Monoclinic In8AlGaP2As8 from first principles

In8AlGaP2As8 was built from In4AlPAs4 (R3m; itself made from InAs by substitution) by replacing 50% of the Al by Ga in an ordered pattern.

VASP relaxed the cell in PBE, with PBE PAW potentials (Al, P, Ga_d, As, In_d), a 450 eV cutoff, Gaussian smearing of 0.02 eV. That geometry also served for rSCAN (VASP). A copy was also relaxed with the machine-learned potential PET-OMat-S.

Computing times, on virtual CPUs of a shared server
Method | k-points | One run
PBE (VASP) | 5×3×1 | 9.6 min on 1 CPU
rSCAN (VASP) | 5×3×1 | 36 min on 2 CPUs
HSEsol (VASP) | 3×2×1 | 8 min on 8 CPUs
PET-OMat-S | n/a | under 1 s on 1 CPU
One run is the wall time to compute the 20-atom cell from scratch, at fixed geometry with those k-points, plus any analysis of its bands, orbitals and charges, which differs between methods.

The formation energy's elemental references include orthorhombic P.

The crystal is monoclinic (Pm). Its primitive cell in fractional coordinates:
a, b, c = 4.298, 7.397, 17.671 Å; α, β, γ = 82.12°, 90°, 90°
Ga 0 0.3502 0.9501
Al 0.5 0.8504 0.9502
P 0.5 0.6999 0.3999
P 0 0.1997 0.3996
As 0.5 0.5041 0.9922
As 0 0.0011 0.9918
As 0 0.3966 0.8077
As 0.5 0.8965 0.8086
As 0.5 0.2991 0.6015
As 0 0.7993 0.6018
As 0 0.6 0.1999
As 0.5 0.1 0.1996
In 0.5 0.2481 0.7538
In 0 0.749 0.7541
In 0.5 0.6516 0.5472
In 0 0.1514 0.5469
In 0 0.5494 0.3524
In 0.5 0.0492 0.3522
In 0.5 0.4524 0.1453
In 0 0.952 0.1451

At 0 K, PET-OMat-S finds no imaginary vibration in a supercell of 40 atoms.

Method | Band gap (eV) | Formation energy (eV/atom) | Volume per atom (Å³) | Bulk modulus (GPa)
PBE | 0.00 | −0.252 | 27.82 | n/a
PET-OMat-S | n/a | −0.250 | 27.79 | 52
rSCAN | 0.11 | n/a | n/a | n/a

It has no band gap in PBE. The tight-binding model GFN1-xTB has no result, as it failed a test of convergence.